Relaxed structures: ScN

In ScN, a fraction x of the Sc atoms was replaced by In. Every composition used one cell of 8 atoms with 4 of these sites, and the atoms and the lattice relaxed.

ScInN2 (P4/mmm), relaxed in PBEsol (CP2K):
{"group": "P4/mmm", "cell": {"a": 3.231, "c": 4.619}, "sites": [["In", "1a", 0, 0, 0], ["N", "1b", 0, 0, 0.5], ["N", "1c", 0.5, 0.5, 0], ["Sc", "1d", 0.5, 0.5, 0.5]]}
